Relaxed structures: SnGeO4

In SnGeO4, one O atom in 16 (next to 1 Ge and 2 Sn) was replaced by H, N or F. All runs used one cell of 24 atoms, in which the atoms and the lattice relaxed.

H substituting for O (next to 1 Ge and 2 Sn) in SnGeO4 (Cmmm), 1 in 16, relaxed in PBE (VASP):
{"group": "Imm2", "cell": {"a": 6.681, "b": 12.371, "c": 6.649}, "sites": [["Ge", "2a", 0, 0, 0.4986], ["Ge", "2b", 0, 0.5, 0.5284], ["Ge", "4d", 0, 0.2499, 0.5008], ["H", "2b", 0, 0.5, 0.182], ["O", "2a", 0, 0, 0.2075], ["O", "2a", 0, 0, 0.7899], ["O", "2b", 0, 0.5, 0.8019], ["O", "4d", 0, 0.2481, 0.2092], ["O", "4d", 0, 0.2519, 0.7924], ["O", "8e", 0.1814, 0.3781, 0.4928], ["O", "8e", 0.1838, 0.1244, 0.5028], ["Sn", "4d", 0, 0.1241, 0.9969], ["Sn", "4d", 0, 0.3734, 0.0052]]}

N substituting for O (next to 1 Ge and 2 Sn) in SnGeO4 (Cmmm), 1 in 16, spin-polarized, relaxed in PBE (VASP):
{"group": "Imm2", "cell": {"a": 6.665, "b": 12.387, "c": 6.546}, "sites": [["Ge", "2a", 0, 0, 0.5013], ["Ge", "2b", 0, 0.5, 0.4957], ["Ge", "4d", 0, 0.2496, 0.5011], ["N", "2b", 0, 0.5, 0.7887], ["O", "2a", 0, 0, 0.2074], ["O", "2a", 0, 0, 0.7935], ["O", "2b", 0, 0.5, 0.2102], ["O", "4d", 0, 0.2487, 0.7925], ["O", "4d", 0, 0.2497, 0.2077], ["O", "8e", 0.1822, 0.1245, 0.5004], ["O", "8e", 0.1834, 0.3736, 0.4991], ["Sn", "4d", 0, 0.125, 0], ["Sn", "4d", 0, 0.374, 0.0012]]}

F substituting for O (next to 1 Ge and 2 Sn) in SnGeO4 (Cmmm), 1 in 16, relaxed in PBE (VASP):
{"group": "Imm2", "cell": {"a": 6.654, "b": 12.469, "c": 6.676}, "sites": [["F", "2a", 0, 0, 0.2055], ["Ge", "2a", 0, 0, 0.5275], ["Ge", "2b", 0, 0.5, 0.4995], ["Ge", "4d", 0, 0.2502, 0.497], ["O", "2a", 0, 0, 0.8061], ["O", "2b", 0, 0.5, 0.2084], ["O", "2b", 0, 0.5, 0.7906], ["O", "4d", 0, 0.25, 0.206], ["O", "4d", 0, 0.2539, 0.7879], ["O", "8e", 0.1814, 0.1224, 0.5015], ["O", "8e", 0.1851, 0.3755, 0.4989], ["Sn", "4d", 0, 0.1317, 0.9897], ["Sn", "4d", 0, 0.3771, 0.9998]]}
